Relaxed structures: Zr6CN5

One point defect at a time was put into Zr6CN5: N vacancy (site 1 of 3); N vacancy (site 3 of 3); Zr vacancy (site 3 of 3). The perfect cell has 36 atoms. Its lattice was held, and the atoms relaxed.

Zr6CN5 (P-3m1), relaxed in r2SCAN (VASP):
{"group": "P-3m1", "cell": {"a": 3.262, "c": 15.945}, "sites": [["C", "1b", 0, 0, 0.5], ["N", "1a", 0, 0, 0], ["N", "2d", "1/3", "2/3", 0.1657], ["N", "2d", "1/3", "2/3", 0.6708], ["Zr", "2c", 0, 0, 0.2476], ["Zr", "2d", "1/3", "2/3", 0.4172], ["Zr", "2d", "1/3", "2/3", 0.9167]]}

Zr6CN5 (P-3m1), relaxed in PBEsol (VASP):
{"group": "P-3m1", "cell": {"a": 3.238, "c": 15.822}, "sites": [["C", "1b", 0, 0, 0.5], ["N", "1a", 0, 0, 0], ["N", "2d", "1/3", "2/3", 0.1656], ["N", "2d", "1/3", "2/3", 0.6704], ["Zr", "2c", 0, 0, 0.2478], ["Zr", "2d", "1/3", "2/3", 0.4168], ["Zr", "2d", "1/3", "2/3", 0.9168]]}

A neutral N vacancy (site 1 of 3) in Zr6CN5 (P-3m1), 36-atom cell, relaxed in r2SCAN (VASP):
{"group": "P31m", "cell": {"a": 5.651, "c": 15.945}, "sites": [["C", "3c", 0, 0.3335, 0.4999], ["N", "1a", 0, 0, 0.8344], ["N", "2b", "1/3", "2/3", 0.3302], ["N", "2b", "1/3", "2/3", 0.8338], ["N", "3c", 0, 0.3312, 0.0005], ["N", "3c", 0, 0.6668, 0.1647], ["N", "3c", 0, 0.6676, 0.6709], ["Zr", "1a", 0, 0, 0.0851], ["Zr", "1a", 0, 0, 0.5805], ["Zr", "2b", "1/3", "2/3", 0.0827], ["Zr", "2b", "1/3", "2/3", 0.5841], ["Zr", "3c", 0, 0.3319, 0.753], ["Zr", "3c", 0, 0.3463, 0.2466], ["Zr", "3c", 0, 0.6513, 0.4177], ["Zr", "3c", 0, 0.6674, 0.9163]]}

A neutral N vacancy (site 1 of 3) in Zr6CN5 (P-3m1), 36-atom cell, relaxed in PBEsol (VASP):
{"group": "P31m", "cell": {"a": 5.609, "c": 15.822}, "sites": [["C", "3c", 0, 0.3334, 0.4997], ["N", "1a", 0, 0, 0.8344], ["N", "2b", "1/3", "2/3", 0.3305], ["N", "2b", "1/3", "2/3", 0.8339], ["N", "3c", 0, 0.3313, 0.0004], ["N", "3c", 0, 0.6673, 0.1652], ["N", "3c", 0, 0.6676, 0.6705], ["Zr", "1a", 0, 0, 0.0851], ["Zr", "1a", 0, 0, 0.5812], ["Zr", "2b", "1/3", "2/3", 0.0824], ["Zr", "2b", "1/3", "2/3", 0.5847], ["Zr", "3c", 0, 0.3321, 0.7528], ["Zr", "3c", 0, 0.3479, 0.2463], ["Zr", "3c", 0, 0.6511, 0.4176], ["Zr", "3c", 0, 0.6674, 0.9164]]}

A neutral N vacancy (site 3 of 3) in Zr6CN5 (P-3m1), 36-atom cell, relaxed in r2SCAN (VASP):
{"group": "P-31m", "cell": {"a": 5.651, "c": 15.945}, "sites": [["C", "1b", 0, 0, 0.5], ["C", "2d", "1/3", "2/3", 0.5], ["N", "2c", "1/3", "2/3", 0], ["N", "6k", 0, 0.331, 0.6708], ["N", "6k", 0, 0.3317, 0.1668], ["Zr", "2e", 0, 0, 0.2465], ["Zr", "4h", "1/3", "2/3", 0.2472], ["Zr", "6k", 0, 0.3334, 0.4174], ["Zr", "6k", 0, 0.344, 0.9162]]}

A neutral N vacancy (site 3 of 3) in Zr6CN5 (P-3m1), 36-atom cell, relaxed in PBEsol (VASP):
{"group": "P-31m", "cell": {"a": 5.609, "c": 15.822}, "sites": [["C", "1b", 0, 0, 0.5], ["C", "2d", "1/3", "2/3", 0.5], ["N", "2c", "1/3", "2/3", 0], ["N", "6k", 0, 0.3312, 0.6703], ["N", "6k", 0, 0.3313, 0.1662], ["Zr", "2e", 0, 0, 0.2464], ["Zr", "4h", "1/3", "2/3", 0.2477], ["Zr", "6k", 0, 0.3332, 0.4169], ["Zr", "6k", 0, 0.3458, 0.9157]]}

A neutral Zr vacancy (site 3 of 3) in Zr6CN5 (P-3m1), 36-atom cell, relaxed in r2SCAN (VASP):
{"group": "P31m", "cell": {"a": 5.651, "c": 15.945}, "sites": [["C", "3c", 0, 0.6671, 0.5002], ["N", "1a", 0, 0, 0.1662], ["N", "1a", 0, 0, 0.6708], ["N", "2b", "1/3", "2/3", 0.1644], ["N", "2b", "1/3", "2/3", 0.6728], ["N", "3c", 0, 0.3332, 0.329], ["N", "3c", 0, 0.3498, 0.8313], ["N", "3c", 0, 0.6511, 0.002], ["Zr", "1a", 0, 0, 0.4179], ["Zr", "2b", "1/3", "2/3", 0.4169], ["Zr", "2b", "1/3", "2/3", 0.9189], ["Zr", "3c", 0, 0.3197, 0.0796], ["Zr", "3c", 0, 0.3325, 0.5838], ["Zr", "3c", 0, 0.6711, 0.2467], ["Zr", "3c", 0, 0.6753, 0.7548]]}

A neutral Zr vacancy (site 3 of 3) in Zr6CN5 (P-3m1), 36-atom cell, relaxed in PBEsol (VASP):
{"group": "P31m", "cell": {"a": 5.609, "c": 15.822}, "sites": [["C", "3c", 0, 0.667, 0.5003], ["N", "1a", 0, 0, 0.166], ["N", "1a", 0, 0, 0.6702], ["N", "2b", "1/3", "2/3", 0.1641], ["N", "2b", "1/3", "2/3", 0.6723], ["N", "3c", 0, 0.3333, 0.3295], ["N", "3c", 0, 0.3478, 0.8318], ["N", "3c", 0, 0.6529, 0.0019], ["Zr", "1a", 0, 0, 0.417], ["Zr", "2b", "1/3", "2/3", 0.4164], ["Zr", "2b", "1/3", "2/3", 0.9184], ["Zr", "3c", 0, 0.3214, 0.0798], ["Zr", "3c", 0, 0.3326, 0.5843], ["Zr", "3c", 0, 0.6699, 0.2469], ["Zr", "3c", 0, 0.6754, 0.7547]]}
